Crystal record: BaBiN3 (Pm-3m)

This crystal was built from BaBiO3 (Pm-3m) by replacing O by N.

How was it computed?
We optimised the atoms and lattice with plane-wave r2SCAN in our DFT code, keeping the symmetry. For comparison we relaxed it with the hybrid HSE06 (our DFT code) and PBEsol (our DFT code).

Computing times, on virtual CPUs of a shared AMD EPYC server
Method | k-points | One run
r2SCAN (our DFT code) | 9×9×9 | 20 s on 1 CPU
r2SCAN (VASP) | 9×9×9 | not given
PBEsol (our DFT code) | 9×9×9 | 13 s on 1 CPU
TM (VASP) | 9×9×9 | not given
LAK (VASP) | 9×9×9 | not given
HSE12 (our DFT code) | 7×7×7 | 30 s on 2 CPUs
HSE06 (our DFT code) | 7×7×7 | 24 s on 2 CPUs
RPA@r2SCAN (VASP) | n/a | not given
One run is the wall time to compute the 5-atom cell from scratch, at fixed geometry with those k-points, plus any analysis of its bands, orbitals and charges, which differs between methods. The RPA's time for a cell covers about twenty starts of its program, on the primitive cell and several k-meshes, which count as one run.

A machine-learned potential finds that this structure, once disturbed, distorts and gains at least 14 meV per atom. HSE06 tends to make a metal's bands too wide and its moments too large, so a GGA is often nearer to measurement. The density of states is a broadened average over interpolated bands, and can be 20% or more from the value at the Fermi level itself.

Where are the atoms?
The crystal is cubic, Pm-3m (No. 221), with a = 4.378 Å. Its sites are N 3c (0, 1/2, 1/2); Ba 1a (0, 0, 0); Bi 1b (1/2, 1/2, 1/2).

What is known of its stability?
At 0 K, PBEsol finds it unstable, with imaginary vibration at the zone centre (down to 100i cm⁻¹). In r2SCAN it is unstable against its elements. The RPA's numerical error is about 5 meV per atom in a crystal with a clear gap and 15 in one without, or at times three times that, so it doesn't resolve smaller differences. In RPA@r2SCAN (VASP), at the r2SCAN geometry, this crystal's formation energy from the elements is 0.839 eV/atom.

What does the calculation predict?
Property | r2SCAN | HSE06 | PBEsol
Formation energy (eV/atom) | 0.822 | 1.197 | 0.783
Volume per atom (Å³) | 16.78 | 16.44 | 16.55
Bulk modulus (GPa) | 98 | n/a | 97
Density of states at E_F (states/eV per atom) | 1.11 | 0.88 | 1.11
Shear modulus (GPa) | 36 | n/a | 34
Debye temperature from elasticity (K) | 281 | n/a | 273

It has no band gap in r2SCAN, and the states at the Fermi level are mainly N p. It has none in HSE12 or HSE06 either. The machine-learned potential MACE-MPA-0 disagrees on the volume per atom, giving 18.09 Å³.